Hexagonal Ti3CuGa3Si2 from first principles

This crystal was built from Ti3CuAl3Si2 (P-62m) by replacing Al by Ga.

The DFT code relaxed the cell in r2SCAN, with the DFT code's soft PAW datasets, plane waves to 500 eV, Gaussian smearing of 0.1 eV. A copy was also relaxed with the hybrid HSE06 and PBEsol.

Computing times, on virtual CPUs of a shared AMD EPYC server
Method | k-points | One run
r2SCAN | 6×6×9 | 54 s on 1 CPU
PBEsol | 6×6×9 | 30 s on 1 CPU
r2SCAN+SOC | 6×6×9 | 2 min on 1 CPU
HSE06 | 6×6×9 | 59 s on 6 CPUs
HSE12+SOC | 6×6×9 | 5.3 min on 16 CPUs
PBEsol+DMFT (w2dynamics) | 12×8×8 | not given
One run is the wall time to compute the 9-atom cell from scratch, at fixed geometry with those k-points, plus any analysis of its bands, orbitals and charges, which differs between methods. DMFT's k-points and times are for primitive cells, which can have fewer atoms, and one run covers its bands and all the iterations of its loop.

HSE06 tends to make a metal's bands too wide and its moments too large, so a GGA is often nearer to measurement. The density of states is a broadened average over interpolated bands, and can be 20% or more from the value at the Fermi level itself.

The crystal is hexagonal (P-62m). Its primitive cell in JSON:
{"lattice_angstrom": [[6.5369, 0.0, 0.0], [-3.2684, 5.6611, 0.0], [0.0, 0.0, 3.5508]], "species": ["Ga", "Ga", "Ga", "Si", "Si", "Ti", "Ti", "Ti", "Cu"], "fractional": [[0.0, 0.2589, 0.5], [0.2589, 0.0, 0.5], [0.7411, 0.7411, 0.5], [0.6667, 0.3333, 0.5], [0.3333, 0.6667, 0.5], [0.0, 0.6069, 0.0], [0.6069, 0.0, 0.0], [0.3931, 0.3931, 0.0], [0.0, 0.0, 0.0]]}

At 0 K, r2SCAN finds no imaginary vibration in a supercell of 144 atoms, though the machine-learned potential PET-OMat-S finds it unstable against strain.

Property | r2SCAN | HSE06 | PBEsol
Formation energy (eV/atom) | −0.411 | −0.394 | −0.453
Volume per atom (Å³) | 14.60 | 14.61 | 14.40
Bulk modulus (GPa) | n/a | n/a | 136
Density of states at E_F (states/eV per atom) | 0.51 | 0.34 | 0.60
Shear modulus (GPa) | n/a | n/a | 57
Debye temperature from elasticity (K) | n/a | n/a | 419

It has no band gap in r2SCAN, and the states at the Fermi level are mainly Ti d. It has none in HSE06 or HSE12+SOC either. Dynamical mean-field theory (PBEsol+DMFT in w2dynamics; U = 3.7 eV and J = 0.57 eV on Ti d) describes the paramagnet at 600 K. Such results depend on U and J. The paramagnet is a Fermi liquid. It has a mass enhancement of 1.2 and no large unscreened d moment.